Relaxed structures: GaAlSb2

In GaAlSb2, one Ga atom in 8 was replaced by Si, Zn or In. All runs used one cell of 32 atoms, in which the atoms and the lattice relaxed.

Si substituting for Ga in GaAlSb2 (P-4m2), 1 in 8, relaxed in LDA (VASP):
{"group": "I-42m", "cell": {"a": 12.215, "c": 12.206}, "sites": [["Al", "16j", 0.0018, 0.2497, 0.7498], ["Ga", "2a", 0, 0, 0], ["Ga", "4c", 0, 0.5, 0], ["Ga", "8i", 0.2498, 0.2498, 0.0021], ["Sb", "8i", 0.1248, 0.1248, 0.3769], ["Sb", "8i", 0.1254, 0.1254, 0.8767], ["Sb", "16j", 0.1242, 0.3745, 0.1246], ["Si", "2b", 0, 0, 0.5]]}

Zn substituting for Ga in GaAlSb2 (P-4m2), 1 in 8, relaxed in LDA (VASP):
{"group": "I-42m", "cell": {"a": 12.172, "c": 12.177}, "sites": [["Al", "16j", 0.002, 0.2494, 0.2506], ["Ga", "2a", 0, 0, 0], ["Ga", "4c", 0, 0.5, 0], ["Ga", "8i", 0.2493, 0.2493, 0.4979], ["Sb", "8i", 0.1231, 0.1231, 0.3782], ["Sb", "8i", 0.1247, 0.1247, 0.8756], ["Sb", "16j", 0.1247, 0.3743, 0.6234], ["Zn", "2b", 0, 0, 0.5]]}

In substituting for Ga in GaAlSb2 (P-4m2), 1 in 8, relaxed in LDA (VASP):
{"group": "I-42m", "cell": {"a": 12.243, "c": 12.233}, "sites": [["Al", "16j", 0, 0.2518, 0.2484], ["Ga", "2a", 0, 0, 0], ["Ga", "4c", 0, 0.5, 0], ["Ga", "8i", 0.2479, 0.2479, 0.9999], ["In", "2b", 0, 0, 0.5], ["Sb", "8i", 0.1239, 0.1239, 0.8758], ["Sb", "8i", 0.1312, 0.1312, 0.3703], ["Sb", "16j", 0.1242, 0.3749, 0.6229]]}
